Relaxed structures: Rb2SnBr6

In Rb2SnBr6, a fraction x of the Rb atoms was replaced by Cs. Every composition used one cell of 9 atoms with 2 of these sites, and the atoms and the lattice relaxed.

CsRbSnBr6 (F-43m), relaxed in LDA (CP2K):
{"group": "F-43m", "cell": {"a": 10.456}, "sites": [["Br", "24f", 0, 0, 0.2496], ["Cs", "4d", 0.25, 0.25, 0.75], ["Rb", "4c", 0.25, 0.25, 0.25], ["Sn", "4a", 0, 0, 0]]}

Cs2SnBr6 (Fm-3m), relaxed in LDA (CP2K):
{"group": "Fm-3m", "cell": {"a": 10.525}, "sites": [["Br", "24e", 0, 0, 0.2484], ["Cs", "8c", 0.25, 0.25, 0.25], ["Sn", "4a", 0, 0, 0]]}
